Crystal record: La2Pd4Ga3Al3 (P6/mmm)

The starting structure is that of LaPd2Al3 (P6/mmm), with half of the Al replaced by Ga in one ordered arrangement.

How was it computed?
VASP relaxed the cell in PBEsol, with PBE PAW potentials (Al, Ga_d, Pd, La), a 450 eV cutoff, Gaussian smearing of 0.1 eV. A copy was also relaxed with the machine-learned potential PET-OMat-S.

Computing times, on virtual CPUs of a shared server
Method | k-points | One run
PBEsol (VASP) | 7×7×4 | not given
r2SCAN (GPAW) | 7×7×4 | 8.1 min on 8 CPUs
PET-OMat-S | n/a | 1.1 s on 1 CPU
One run is the wall time to compute the 12-atom cell from scratch, at fixed geometry with those k-points, plus any analysis of its bands, orbitals and charges, which differs between methods.

The density of states is a broadened average over interpolated bands, and can be 20% or more from the value at the Fermi level itself. PBEsol: This metal's phonons change too much with the k-mesh or smearing to give. The k-mesh alone can make changes of about 3% in the density of states, so its trend here is hardly resolved.

Where are the atoms?
The crystal is hexagonal (P6/mmm). Its primitive cell in extended XYZ format, in Å:
12
Lattice="2.7159 0 4.7041 -5.4318 0 0 0 -8.4781 0" pbc="T T T"
Al 1.358 -4.239 2.352
Al -1.358 -4.239 2.352
Al -2.716 -4.239 0
Ga 1.358 0 2.352
Ga -1.358 0 2.352
Ga -2.716 0 0
Pd 0 -6.294 3.136
Pd -2.716 -6.294 1.568
Pd 0 -2.184 3.136
Pd -2.716 -2.184 1.568
La 0 -6.469 0
La 0 -2.009 0

What does the calculation predict?
Property | PBEsol | PET-OMat-S
Formation energy (eV/atom) | −0.825 | −0.807
Volume per atom (Å³) | 18.05 | 18.79
Bulk modulus (GPa) | 115 | 101
Density of states within 0.4 eV of E_F (states/eV per atom) | 0.44 | n/a
Shear modulus (GPa) | 54 | 48

It has no band gap in PBEsol.

What is known of its stability?
At 0 K, PBEsol finds no imaginary vibration at the zone centre.